Relaxed structures: Sb2Te3

Sheets with different numbers of (0001) layers were taken from layered Sb2Te3, stacked as in the bulk. Each sheet stands free in vacuum, and its atoms and in-plane lattice relaxed.

A sheet of Sb2Te3 (R-3m), 3 layers, relaxed in PBE+D3(BJ) (VASP):
15
Lattice="4.2559 0 0 -2.128 3.6857 0 0 0 40.2285" pbc="T T F"
Te 2.128 1.229 6.405
Sb 0 2.457 8.112
Te 0 0 10.092
Sb 2.128 1.229 12.053
Te 0 2.457 13.787
Te 0 0 16.415
Sb 2.128 1.229 18.142
Te 0 2.457 20.114
Sb 0 0 22.087
Te 2.128 1.229 23.814
Te 0 2.457 26.441
Sb 0 0 28.175
Te 2.128 1.229 30.137
Sb 0 2.457 32.116
Te 0 0 33.824
